Relaxed structures: YAgF4

Films of YAgF4 with (11-20) faces were cut to different thicknesses. Each has the bulk's composition, and bare surfaces. Indices refer to the conventional cell of the ordered crystal (R-3m). The in-plane lattice was held at the bulk's, and all atoms relaxed.

The (11-20) surface of YAgF4 (R-3m), 4.0 Å film, relaxed in PBE (GPAW):
12
Lattice="7.0854 -0.0004 0 -2.2231 6.5055 0 0 0 14.9846" pbc="T T F"
F 2.659 1.823 6.234
F 2.204 4.682 6.234
F 5.409 1.019 6.662
F -0.547 5.486 6.662
Ag -1.112 3.253 6.815
Y 3.543 0 7.09
Y 2.431 3.253 7.895
Ag 0 0 8.17
F 0.565 2.233 8.323
F 4.298 4.272 8.323
F 3.315 1.429 8.751
F 1.547 5.076 8.751

The (11-20) surface of YAgF4 (R-3m), 6.0 Å film, relaxed in PBE (GPAW):
18
Lattice="7.0854 -0.0004 0 -2.2231 6.5055 0 0 0 16.9693" pbc="T T F"
F 5.014 1.233 5.672
F -0.152 5.272 5.672
Ag -1.112 3.253 6.405
Y 3.543 0 6.567
F 2.416 1.809 6.86
F 2.446 4.696 6.86
Ag 0 0 8.485
F 4.748 0.49 8.485
F 0.306 2.761 8.485
Y 2.431 3.253 8.485
F 4.556 3.744 8.485
F 0.114 6.015 8.485
F 2.416 1.809 10.109
F 2.446 4.696 10.109
Y 3.543 0 10.402
Ag -1.112 3.253 10.564
F 5.014 1.233 11.297
F -0.152 5.272 11.297

The (11-20) surface of YAgF4 (R-3m), 7.9 Å film, relaxed in PBE (GPAW):
24
Lattice="7.0854 -0.0004 0 -2.2231 6.5055 0 0 0 18.9539" pbc="T T F"
F 5.476 0.86 6.405
F -0.614 5.645 6.405
F 3.014 2.082 6.46
Ag -1.112 3.253 6.538
F 1.848 4.423 6.46
Y 3.543 0 6.817
Ag 0 0 8.268
F 0.395 2.486 8.293
Y 2.431 3.253 8.253
F 4.467 4.019 8.293
F 2.589 0.823 8.648
F 2.273 5.682 8.648
F 3.385 2.43 10.306
F 1.478 4.075 10.306
Y 3.543 0 10.701
F 5.579 0.766 10.661
Ag -1.112 3.253 10.686
F -0.717 5.739 10.661
Y 2.431 3.253 12.136
Ag 0 0 12.416
F 2.96 1.17 12.494
F 0.498 2.392 12.549
F 4.365 4.113 12.549
F 1.903 5.335 12.494
